Relaxed structures: Ca4MgAg3

One point defect at a time was put into Ca4MgAg3: Ca vacancy; Mg-on-Ca antisite; Ag vacancy (site 3 of 3). The perfect cell has 32 atoms. Its lattice was held, and the atoms relaxed.

A neutral Ca vacancy in Ca4MgAg3 (P4/mmm), 32-atom cell, relaxed in r2SCAN:
{"group": "Imm2", "cell": {"a": 10.53, "b": 10.53, "c": 15.22}, "sites": [["Ag", "4c", 0.215, 0.5, 0.0037], ["Ag", "4c", 0.2212, 0.5, 0.5038], ["Ag", "4d", 0, 0.2199, 0.7467], ["Ag", "4d", 0, 0.22, 0.2609], ["Ag", "4d", 0, 0.2729, 0.0038], ["Ag", "4d", 0, 0.3001, 0.5038], ["Ca", "2a", 0, 0, 0.1106], ["Ca", "2a", 0, 0, 0.504], ["Ca", "2a", 0, 0, 0.8972], ["Ca", "2b", 0, 0.5, 0.137], ["Ca", "2b", 0, 0.5, 0.3631], ["Ca", "2b", 0, 0.5, 0.6445], ["Ca", "2b", 0, 0.5, 0.8706], ["Ca", "8e", 0.2463, 0.2396, 0.8824], ["Ca", "8e", 0.2463, 0.2396, 0.1253], ["Mg", "4c", 0.1589, 0, 0.2933], ["Mg", "4c", 0.1591, 0, 0.7145]]}

A neutral Ca vacancy in Ca4MgAg3 (P4/mmm), 32-atom cell, relaxed in PBEsol:
{"group": "Imm2", "cell": {"a": 10.379, "b": 10.379, "c": 15.086}, "sites": [["Ag", "4c", 0.2127, 0, 0.0037], ["Ag", "4c", 0.2205, 0, 0.5038], ["Ag", "4d", 0, 0.1995, 0.5038], ["Ag", "4d", 0, 0.2254, 0.0038], ["Ag", "4d", 0, 0.2786, 0.2595], ["Ag", "4d", 0, 0.2787, 0.7481], ["Ca", "2a", 0, 0, 0.1381], ["Ca", "2a", 0, 0, 0.3626], ["Ca", "2a", 0, 0, 0.6449], ["Ca", "2a", 0, 0, 0.8694], ["Ca", "2b", 0, 0.5, 0.11], ["Ca", "2b", 0, 0.5, 0.5041], ["Ca", "2b", 0, 0.5, 0.8978], ["Ca", "8e", 0.247, 0.26, 0.8829], ["Ca", "8e", 0.247, 0.26, 0.1248], ["Mg", "4c", 0.1608, 0.5, 0.2919], ["Mg", "4c", 0.161, 0.5, 0.7161]]}

A neutral Mg-on-Ca antisite in Ca4MgAg3 (P4/mmm), 32-atom cell, relaxed in r2SCAN:
32
Lattice="0 10.5301 0 -10.5301 0 0 5.265 5.265 7.6101" pbc="T T T"
Mg 0 0.431 0.131
Ag -8.235 2.633 0.08
Ag -2.296 2.633 0.08
Mg 0 4.834 0.131
Ca -5.265 2.633 1.949
Ca 0 7.898 1.877
Ca -7.92 5.225 2.001
Ca -2.61 5.225 2.001
Ca -5.265 7.898 1.993
Ca -7.92 10.57 2.001
Ca -2.61 10.57 2.001
Mg 0 2.633 2.218
Ag -5.265 5.19 3.748
Ag -2.558 7.898 3.736
Ag 2.558 7.898 3.736
Ag -5.265 10.605 3.748
Ag -7.884 2.633 3.798
Ag -2.646 2.633 3.798
Ag 0 5.244 3.756
Ag 0 10.551 3.756
Ca -5.265 7.898 5.415
Ca 0 13.163 5.521
Ca -2.662 5.276 5.633
Ca 2.662 5.276 5.633
Ca 0 7.898 5.627
Ca -2.662 10.52 5.633
Ca 2.662 10.52 5.633
Ca -5.265 13.163 5.729
Mg 0 10.62 7.593
Ag -2.461 13.163 7.605
Ag 2.461 13.163 7.605
Mg 0 15.705 7.593

A neutral Mg-on-Ca antisite in Ca4MgAg3 (P4/mmm), 32-atom cell, relaxed in PBEsol:
32
Lattice="0 10.3787 0 -10.3787 0 0 5.1893 5.1893 7.5428" pbc="T T T"
Mg 0 0.415 0.114
Ag -8.114 2.595 0.08
Ag -2.264 2.595 0.08
Mg 0 4.775 0.114
Ca -5.189 2.595 1.919
Ca 0 7.784 1.859
Ca -7.804 5.155 1.986
Ca -2.574 5.155 1.986
Ca -5.189 7.784 1.999
Ca -7.804 10.413 1.986
Ca -2.574 10.413 1.986
Mg 0 2.595 2.218
Ag -5.189 5.1 3.722
Ag 0 5.188 3.732
Ag -2.506 7.784 3.707
Ag 2.506 7.784 3.707
Ag 0 10.38 3.732
Ag -5.189 10.468 3.722
Ag -7.756 2.595 3.762
Ag -2.623 2.595 3.762
Ca -5.189 7.784 5.358
Ca 0 12.973 5.466
Ca -2.621 5.201 5.573
Ca 2.621 5.201 5.573
Ca 0 7.784 5.589
Ca -2.621 10.367 5.573
Ca 2.621 10.367 5.573
Ca -5.189 12.973 5.678
Mg 0 10.491 7.526
Ag -2.42 12.973 7.54
Ag 2.42 12.973 7.54
Mg 0 15.456 7.526

A neutral Ag vacancy (site 3 of 3) in Ca4MgAg3 (P4/mmm), 32-atom cell, relaxed in r2SCAN:
{"group": "I4/mmm", "cell": {"a": 10.53, "c": 15.22}, "sites": [["Ag", "2a", 0, 0, 0], ["Ag", "4c", 0, 0.5, 0], ["Ag", "4d", 0, 0.5, 0.25], ["Ag", "4e", 0, 0, 0.2491], ["Ag", "8h", 0.249, 0.249, 0], ["Ca", "16n", 0, 0.2509, 0.1197], ["Ca", "16n", 0, 0.2514, 0.3802], ["Mg", "8f", 0.25, 0.25, 0.25]]}

A neutral Ag vacancy (site 3 of 3) in Ca4MgAg3 (P4/mmm), 32-atom cell, relaxed in PBEsol:
{"group": "I4/mmm", "cell": {"a": 10.379, "c": 15.086}, "sites": [["Ag", "2a", 0, 0, 0], ["Ag", "4c", 0, 0.5, 0], ["Ag", "4d", 0, 0.5, 0.25], ["Ag", "4e", 0, 0, 0.2491], ["Ag", "8h", 0.2486, 0.2486, 0], ["Ca", "16n", 0, 0.2508, 0.1193], ["Ca", "16n", 0, 0.2508, 0.3809], ["Mg", "8f", 0.25, 0.25, 0.25]]}
